Relaxed structures: ZnSnPAs

In ZnSnPAs, every As atom was replaced by Sb or Bi. Each began in the structure of ZnSnPAs, and the atoms and the lattice relaxed within its symmetry.

ZnSnPAs (I212121), relaxed in PBEsol:
{"group": "I2_12_12_1", "cell": {"a": 5.709, "b": 5.739, "c": 11.521}, "sites": [["As", "4a", 0.2173, 0.5, 0.25], ["P", "4b", 0.25, 0.0186, 0.5], ["Sn", "4c", 0, 0.25, 0.8761], ["Zn", "4c", 0, 0.25, 0.3844]]}

ZnSnPSb (I212121), held on the lattice of ZnSnPAs, relaxed in PBEsol:
{"group": "I2_12_12_1", "cell": {"a": 5.709, "b": 5.739, "c": 11.521}, "sites": [["P", "4b", 0.25, 0.0134, 0.5], ["Sb", "4a", 0.1991, 0.5, 0.25], ["Sn", "4c", 0, 0.25, 0.8798], ["Zn", "4c", 0, 0.25, 0.4002]]}
